Relaxed structures: KLiZnS2

In KLiZnS2, every Zn atom was replaced by Cd or Hg. Each began in the structure of KLiZnS2, and the atoms and the lattice relaxed within its symmetry.

KLiZnS2 (I-4m2), relaxed in HSE06 (VASP):
{"group": "I-4m2", "cell": {"a": 3.959, "c": 13.32}, "sites": [["K", "2a", 0, 0, 0], ["Li", "2d", 0, 0.5, 0.75], ["S", "4e", 0, 0, 0.3508], ["Zn", "2c", 0, 0.5, 0.25]]}

KLiZnS2 (I-4m2), relaxed in PBEsol (Quantum ESPRESSO):
{"group": "I-4m2", "cell": {"a": 3.899, "c": 13.034}, "sites": [["K", "2a", 0, 0, 0], ["Li", "2d", 0, 0.5, 0.75], ["S", "4e", 0, 0, 0.3536], ["Zn", "2c", 0, 0.5, 0.25]]}

KLiZnS2 (I-4m2), relaxed in LDA (SIESTA):
{"group": "I-4m2", "cell": {"a": 3.852, "c": 12.73}, "sites": [["K", "2a", 0, 0, 0], ["Li", "2d", 0, 0.5, 0.75], ["S", "4e", 0, 0, 0.3576], ["Zn", "2c", 0, 0.5, 0.25]]}

KLiCdS2 (I-4m2), relaxed in PBEsol (Quantum ESPRESSO):
{"group": "I-4m2", "cell": {"a": 4.102, "c": 13.371}, "sites": [["Cd", "2c", 0, 0.5, 0.25], ["K", "2a", 0, 0, 0], ["Li", "2d", 0, 0.5, 0.75], ["S", "4e", 0, 0, 0.3602]]}

KLiCdS2 (I-4m2), relaxed in r2SCAN (VASP):
{"group": "I-4m2", "cell": {"a": 4.145, "c": 13.557}, "sites": [["Cd", "2c", 0, 0.5, 0.25], ["K", "2a", 0, 0, 0], ["Li", "2d", 0, 0.5, 0.75], ["S", "4e", 0, 0, 0.3583]]}

KLiCdS2 (I-4m2), relaxed in LDA (SIESTA):
{"group": "I-4m2", "cell": {"a": 4.038, "c": 13.067}, "sites": [["Cd", "2c", 0, 0.5, 0.25], ["K", "2a", 0, 0, 0], ["Li", "2d", 0, 0.5, 0.75], ["S", "4e", 0, 0, 0.3643]]}

KLiHgS2 (I-4m2), relaxed in PBEsol (Quantum ESPRESSO):
{"group": "I-4m2", "cell": {"a": 4.11, "c": 13.345}, "sites": [["Hg", "2c", 0, 0.5, 0.25], ["K", "2a", 0, 0, 0], ["Li", "2d", 0, 0.5, 0.75], ["S", "4e", 0, 0, 0.3637]]}

KLiHgS2 (I-4m2), relaxed in r2SCAN (VASP):
{"group": "I-4m2", "cell": {"a": 4.149, "c": 13.559}, "sites": [["Hg", "2c", 0, 0.5, 0.25], ["K", "2a", 0, 0, 0], ["Li", "2d", 0, 0.5, 0.75], ["S", "4e", 0, 0, 0.3619]]}

KLiHgS2 (I-4m2), relaxed in LDA (SIESTA):
{"group": "I-4m2", "cell": {"a": 4.042, "c": 12.992}, "sites": [["Hg", "2c", 0, 0.5, 0.25], ["K", "2a", 0, 0, 0], ["Li", "2d", 0, 0.5, 0.75], ["S", "4e", 0, 0, 0.3687]]}

KLiCdS2 (I-4m2), held on the lattice of KLiZnS2, relaxed in HSE06 (VASP):
{"group": "I-4m2", "cell": {"a": 3.959, "c": 13.321}, "sites": [["Cd", "2c", 0, 0.5, 0.25], ["K", "2a", 0, 0, 0], ["Li", "2d", 0, 0.5, 0.75], ["S", "4e", 0, 0, 0.3637]]}

KLiCdS2 (I-4m2), held on the lattice of KLiZnS2, relaxed in PBEsol (Quantum ESPRESSO):
{"group": "I-4m2", "cell": {"a": 3.899, "c": 13.032}, "sites": [["Cd", "2c", 0, 0.5, 0.25], ["K", "2a", 0, 0, 0], ["Li", "2d", 0, 0.5, 0.75], ["S", "4e", 0, 0, 0.3674]]}

KLiCdS2 (I-4m2), held on the lattice of KLiZnS2, relaxed in r2SCAN (VASP):
{"group": "I-4m2", "cell": {"a": 3.937, "c": 13.212}, "sites": [["Cd", "2c", 0, 0.5, 0.25], ["K", "2a", 0, 0, 0], ["Li", "2d", 0, 0.5, 0.75], ["S", "4e", 0, 0, 0.3654]]}

KLiCdS2 (I-4m2), held on the lattice of KLiZnS2, relaxed in LDA (SIESTA):
{"group": "I-4m2", "cell": {"a": 3.853, "c": 12.729}, "sites": [["Cd", "2c", 0, 0.5, 0.25], ["K", "2a", 0, 0, 0], ["Li", "2d", 0, 0.5, 0.75], ["S", "4e", 0, 0, 0.3707]]}
